Relaxed structures: Zn2SSe

One point defect at a time was put into Zn2SSe: S vacancy; Se vacancy. The perfect cell has 28 atoms. Its lattice was held, and the atoms relaxed.

A neutral S vacancy in Zn2SSe (R3m), 28-atom cell, relaxed in PBEsol (VASP):
27
Lattice="1.9436 -5.6108 6.3549 5.8309 -1.1222 -6.3549 3.8873 4.4886 6.3549" pbc="T T T"
S 5.892 -1.042 -3.984
Se 3.879 -2.211 -0.804
Se 7.774 -2.202 -0.848
Se 5.832 1.364 -0.659
Zn 7.784 -6.624 0.017
Zn 3.893 0.091 -0.013
Zn 7.724 0.053 0.032
Zn 5.866 -3.369 0.061
S 3.902 -0.019 2.338
S 5.79 -3.375 2.375
S 7.78 -0.019 2.366
Zn 3.877 -4.914 2.74
Zn 1.97 -1.169 3.064
Zn 9.744 -1.135 3.121
Zn 7.712 -4.388 3.219
Zn 5.837 -1.159 3.151
Zn 3.534 2.077 3.185
Zn 8.14 2.086 3.199
Se 3.884 -4.526 5.32
Se 3.886 2.298 5.535
Se 5.902 -1.163 5.586
Se 9.639 -1.134 5.576
Zn 3.892 -2.288 6.287
Zn 5.794 1.087 6.393
Zn 7.783 -1.996 7.091
S 3.822 -2.24 8.659
S 5.834 1.09 8.71
